Relaxed structures: MnC18N5H16O4

A uniaxial stress strained MnC18N5H16O4 along [001]. Positive strain is tensile. The atoms and the rest of the lattice relaxed, so that the only stress is the imposed one.

MnC18N5H16O4 (P-1), spin-polarized, relaxed in r2SCAN+rVV10:
{"group": "P-1", "cell": {"a": 6.195, "b": 6.487, "c": 11.759, "alpha": 93.75, "beta": 97.26, "gamma": 117.55}, "sites": [["C", "2i", 0.0298, 0.5442, 0.2542], ["C", "2i", 0.2339, 0.5942, 0.783], ["C", "2i", 0.2556, 0.1633, 0.142], ["C", "2i", 0.334, 0.6562, 0.9018], ["C", "2i", 0.349, 0.2209, 0.2593], ["C", "2i", 0.3936, 0.658, 0.6999], ["C", "2i", 0.4119, 0.7536, 0.3611], ["C", "2i", 0.4132, 0.2226, 0.0606], ["C", "2i", 0.4278, 0.751, 0.2321], ["H", "2i", 0.0567, 0.0713, 0.1132], ["H", "2i", 0.2096, 0.6062, 0.9639], ["H", "2i", 0.2274, 0.1783, 0.3228], ["H", "2i", 0.3391, 0.1769, 0.9688], ["H", "2i", 0.4694, 0.929, 0.405], ["H", "2i", 0.4808, 0.3178, 0.5921], ["H", "2i", 0.4827, 0.3478, 0.7971], ["H", "2i", 0.4905, 0.0757, 0.7947], ["Mn", "1g", 0, 0.5, 0.5], ["N", "1b", 0, 0, 0.5], ["N", "2i", 0.0403, 0.8685, 0.5514], ["N", "2i", 0.1473, 0.6026, 0.3601], ["O", "2i", 0.1696, 0.6254, 0.1734], ["O", "2i", 0.316, 0.6055, 0.5878]]}

MnC18N5H16O4 (P-1), spin-polarized, relaxed in rVV10:
{"group": "P-1", "cell": {"a": 6.203, "b": 6.548, "c": 11.794, "alpha": 93.98, "beta": 97.36, "gamma": 117.58}, "sites": [["C", "2i", 0.0292, 0.5452, 0.2532], ["C", "2i", 0.2355, 0.594, 0.785], ["C", "2i", 0.2506, 0.1603, 0.1385], ["C", "2i", 0.3362, 0.6569, 0.9044], ["C", "2i", 0.3443, 0.2185, 0.2563], ["C", "2i", 0.397, 0.6593, 0.7022], ["C", "2i", 0.4096, 0.2204, 0.0574], ["C", "2i", 0.4146, 0.7553, 0.3618], ["C", "2i", 0.4322, 0.7537, 0.2328], ["H", "2i", 0.0508, 0.0672, 0.1091], ["H", "2i", 0.2114, 0.6068, 0.9664], ["H", "2i", 0.2216, 0.1752, 0.3196], ["H", "2i", 0.3351, 0.1739, 0.9652], ["H", "2i", 0.4726, 0.9301, 0.4064], ["H", "2i", 0.4771, 0.3439, 0.7966], ["H", "2i", 0.4786, 0.3165, 0.5911], ["H", "2i", 0.486, 0.0733, 0.7934], ["Mn", "1g", 0, 0.5, 0.5], ["N", "1b", 0, 0, 0.5], ["N", "2i", 0.0376, 0.8702, 0.5548], ["N", "2i", 0.1476, 0.6043, 0.36], ["O", "2i", 0.1712, 0.6269, 0.1721], ["O", "2i", 0.3189, 0.6071, 0.5889]]}

MnC18N5H16O4 (P-1), +1.5% uniaxial strain along [001], spin-polarized, relaxed in r2SCAN+rVV10:
{"group": "P-1", "cell": {"a": 6.172, "b": 6.489, "c": 11.923, "alpha": 93.98, "beta": 96.98, "gamma": 117.66}, "sites": [["C", "2i", 0.035, 0.545, 0.2575], ["C", "2i", 0.2293, 0.5938, 0.7802], ["C", "2i", 0.2589, 0.1621, 0.1441], ["C", "2i", 0.3274, 0.654, 0.8976], ["C", "2i", 0.3502, 0.2181, 0.26], ["C", "2i", 0.3918, 0.66, 0.6988], ["C", "2i", 0.4173, 0.7544, 0.3638], ["C", "2i", 0.4192, 0.2241, 0.0644], ["C", "2i", 0.4357, 0.7521, 0.2367], ["H", "2i", 0.0593, 0.0691, 0.115], ["H", "2i", 0.2009, 0.6023, 0.9583], ["H", "2i", 0.2264, 0.1736, 0.3221], ["H", "2i", 0.347, 0.1795, 0.9737], ["H", "2i", 0.4736, 0.3461, 0.7921], ["H", "2i", 0.4752, 0.93, 0.4073], ["H", "2i", 0.4765, 0.3178, 0.59], ["H", "2i", 0.4817, 0.0742, 0.7893], ["Mn", "1g", 0, 0.5, 0.5], ["N", "1b", 0, 0, 0.5], ["N", "2i", 0.034, 0.8658, 0.5508], ["N", "2i", 0.151, 0.6037, 0.3622], ["O", "2i", 0.1772, 0.626, 0.1783], ["O", "2i", 0.3162, 0.6095, 0.5881]]}

MnC18N5H16O4 (P-1), +3% uniaxial strain along [001], spin-polarized, relaxed in r2SCAN+rVV10:
{"group": "P-1", "cell": {"a": 6.156, "b": 6.494, "c": 12.099, "alpha": 94.08, "beta": 96.9, "gamma": 117.74}, "sites": [["C", "2i", 0.0385, 0.5456, 0.2609], ["C", "2i", 0.2266, 0.5934, 0.7767], ["C", "2i", 0.2602, 0.1614, 0.1471], ["C", "2i", 0.3236, 0.6526, 0.8926], ["C", "2i", 0.3505, 0.2164, 0.2615], ["C", "2i", 0.3909, 0.6613, 0.6971], ["C", "2i", 0.4211, 0.755, 0.3663], ["C", "2i", 0.4225, 0.225, 0.069], ["C", "2i", 0.441, 0.7532, 0.2413], ["H", "2i", 0.0602, 0.0677, 0.118], ["H", "2i", 0.1957, 0.5996, 0.9521], ["H", "2i", 0.2253, 0.1706, 0.3224], ["H", "2i", 0.3512, 0.1812, 0.9796], ["H", "2i", 0.4676, 0.3445, 0.7869], ["H", "2i", 0.473, 0.3174, 0.588], ["H", "2i", 0.476, 0.0729, 0.7841], ["H", "2i", 0.4792, 0.9306, 0.4092], ["Mn", "1g", 0, 0.5, 0.5], ["N", "1b", 0, 0, 0.5], ["N", "2i", 0.0299, 0.8639, 0.5499], ["N", "2i", 0.1536, 0.6044, 0.3643], ["O", "2i", 0.1822, 0.627, 0.1832], ["O", "2i", 0.3172, 0.6122, 0.5879]]}

MnC18N5H16O4 (P-1), +3% uniaxial strain along [001], spin-polarized, relaxed in rVV10:
{"group": "P-1", "cell": {"a": 6.16, "b": 6.548, "c": 12.152, "alpha": 94.23, "beta": 97.24, "gamma": 117.74}, "sites": [["C", "2i", 0.0354, 0.5453, 0.26], ["C", "2i", 0.2311, 0.5946, 0.7786], ["C", "2i", 0.252, 0.1577, 0.1439], ["C", "2i", 0.3293, 0.6548, 0.895], ["C", "2i", 0.3432, 0.2135, 0.2586], ["C", "2i", 0.3964, 0.6631, 0.6993], ["C", "2i", 0.4147, 0.2215, 0.0662], ["C", "2i", 0.4223, 0.7563, 0.367], ["C", "2i", 0.4427, 0.7548, 0.2418], ["H", "2i", 0.0507, 0.0634, 0.1142], ["H", "2i", 0.2014, 0.6019, 0.9543], ["H", "2i", 0.2177, 0.1676, 0.3193], ["H", "2i", 0.3423, 0.177, 0.9763], ["H", "2i", 0.4647, 0.3417, 0.7866], ["H", "2i", 0.4713, 0.3158, 0.587], ["H", "2i", 0.4741, 0.0717, 0.7831], ["H", "2i", 0.4808, 0.9314, 0.4105], ["Mn", "1g", 0, 0.5, 0.5], ["N", "1b", 0, 0, 0.5], ["N", "2i", 0.0291, 0.8659, 0.5526], ["N", "2i", 0.1524, 0.6046, 0.3642], ["O", "2i", 0.1804, 0.6271, 0.1819], ["O", "2i", 0.3204, 0.6134, 0.589]]}

MnC18N5H16O4 (P-1), +4.5% uniaxial strain along [001], spin-polarized, relaxed in r2SCAN+rVV10 (doubtful):
{"group": "P-1", "cell": {"a": 6.14, "b": 6.495, "c": 12.276, "alpha": 94.08, "beta": 96.92, "gamma": 117.76}, "sites": [["C", "2i", 0.04, 0.546, 0.2644], ["C", "2i", 0.2255, 0.5933, 0.7733], ["C", "2i", 0.2605, 0.1609, 0.1507], ["C", "2i", 0.3217, 0.6516, 0.8877], ["C", "2i", 0.3498, 0.2151, 0.2635], ["C", "2i", 0.391, 0.6623, 0.6952], ["C", "2i", 0.4232, 0.7557, 0.3688], ["C", "2i", 0.4238, 0.2258, 0.0741], ["C", "2i", 0.4439, 0.754, 0.2455], ["H", "2i", 0.0599, 0.0669, 0.1217], ["H", "2i", 0.1925, 0.5975, 0.9458], ["H", "2i", 0.2237, 0.1684, 0.3232], ["H", "2i", 0.3532, 0.1828, 0.9858], ["H", "2i", 0.464, 0.3434, 0.7822], ["H", "2i", 0.4709, 0.3168, 0.586], ["H", "2i", 0.4724, 0.072, 0.7794], ["H", "2i", 0.4813, 0.9312, 0.4111], ["Mn", "1g", 0, 0.5, 0.5], ["N", "1b", 0, 0, 0.5], ["N", "2i", 0.027, 0.8622, 0.5489], ["N", "2i", 0.1547, 0.6047, 0.3664], ["O", "2i", 0.1846, 0.6275, 0.188], ["O", "2i", 0.3174, 0.614, 0.5875]]}

MnC18N5H16O4 (P-1), +4.5% uniaxial strain along [001], spin-polarized, relaxed in rVV10:
{"group": "P-1", "cell": {"a": 6.145, "b": 6.56, "c": 12.329, "alpha": 94.29, "beta": 97.34, "gamma": 117.8}, "sites": [["C", "2i", 0.0366, 0.5459, 0.2633], ["C", "2i", 0.2306, 0.5944, 0.7754], ["C", "2i", 0.2509, 0.1569, 0.1469], ["C", "2i", 0.3286, 0.654, 0.8903], ["C", "2i", 0.3419, 0.2121, 0.2603], ["C", "2i", 0.3968, 0.6641, 0.6978], ["C", "2i", 0.4149, 0.2221, 0.0707], ["C", "2i", 0.4243, 0.7567, 0.3695], ["C", "2i", 0.4454, 0.7558, 0.2463], ["H", "2i", 0.049, 0.0622, 0.1172], ["H", "2i", 0.1995, 0.5999, 0.9483], ["H", "2i", 0.2153, 0.1652, 0.3196], ["H", "2i", 0.3428, 0.1782, 0.982], ["H", "2i", 0.4614, 0.3402, 0.7816], ["H", "2i", 0.469, 0.3152, 0.585], ["H", "2i", 0.4715, 0.0708, 0.7781], ["H", "2i", 0.4827, 0.9316, 0.4124], ["Mn", "1g", 0, 0.5, 0.5], ["N", "1b", 0, 0, 0.5], ["N", "2i", 0.0253, 0.8641, 0.5517], ["N", "2i", 0.1533, 0.6054, 0.3663], ["O", "2i", 0.1825, 0.6282, 0.1868], ["O", "2i", 0.3215, 0.6154, 0.5889]]}

MnC18N5H16O4 (P-1), +4.5% uniaxial strain along [001], other dimensions held, spin-polarized, relaxed in r2SCAN+rVV10:
{"group": "P-1", "cell": {"a": 6.199, "b": 6.486, "c": 12.275, "alpha": 93.95, "beta": 97.64, "gamma": 117.35}, "sites": [["C", "2i", 0.0337, 0.5443, 0.2642], ["C", "2i", 0.2295, 0.5939, 0.7734], ["C", "2i", 0.261, 0.1621, 0.1507], ["C", "2i", 0.3277, 0.6541, 0.8879], ["C", "2i", 0.3524, 0.2182, 0.2637], ["C", "2i", 0.3906, 0.6599, 0.6951], ["C", "2i", 0.4149, 0.7527, 0.3686], ["C", "2i", 0.42, 0.2242, 0.0739], ["C", "2i", 0.4317, 0.7494, 0.2451], ["H", "2i", 0.0624, 0.0688, 0.1217], ["H", "2i", 0.2019, 0.6022, 0.9463], ["H", "2i", 0.2296, 0.1733, 0.3236], ["H", "2i", 0.3478, 0.1796, 0.9854], ["H", "2i", 0.4733, 0.9286, 0.4108], ["H", "2i", 0.4781, 0.349, 0.7826], ["H", "2i", 0.479, 0.3198, 0.586], ["H", "2i", 0.4867, 0.0774, 0.7801], ["Mn", "1g", 0, 0.5, 0.5], ["N", "1b", 0, 0, 0.5], ["N", "2i", 0.0321, 0.8653, 0.5501], ["N", "2i", 0.1499, 0.6034, 0.3665], ["O", "2i", 0.1741, 0.6239, 0.1875], ["O", "2i", 0.315, 0.609, 0.5872]]}

MnC18N5H16O4 (P-1), +4.5% uniaxial strain along [001], other dimensions held, spin-polarized, relaxed in rVV10:
{"group": "P-1", "cell": {"a": 6.207, "b": 6.549, "c": 12.329, "alpha": 94.14, "beta": 97.68, "gamma": 117.5}, "sites": [["C", "2i", 0.0338, 0.5452, 0.2634], ["C", "2i", 0.2307, 0.5938, 0.7752], ["C", "2i", 0.2562, 0.1586, 0.1474], ["C", "2i", 0.3292, 0.6542, 0.8901], ["C", "2i", 0.3475, 0.2148, 0.2608], ["C", "2i", 0.394, 0.662, 0.6974], ["C", "2i", 0.417, 0.2223, 0.0711], ["C", "2i", 0.4184, 0.7542, 0.3693], ["C", "2i", 0.4374, 0.7522, 0.246], ["H", "2i", 0.0565, 0.0639, 0.1177], ["H", "2i", 0.2025, 0.6014, 0.9483], ["H", "2i", 0.2234, 0.1687, 0.3203], ["H", "2i", 0.3447, 0.1774, 0.9823], ["H", "2i", 0.4715, 0.3451, 0.7818], ["H", "2i", 0.4764, 0.3189, 0.5851], ["H", "2i", 0.4776, 0.9295, 0.4122], ["H", "2i", 0.4803, 0.0748, 0.7786], ["Mn", "1g", 0, 0.5, 0.5], ["N", "1b", 0, 0, 0.5], ["N", "2i", 0.0283, 0.8666, 0.5529], ["N", "2i", 0.1506, 0.6048, 0.3664], ["O", "2i", 0.1769, 0.6255, 0.1866], ["O", "2i", 0.3181, 0.612, 0.5885]]}
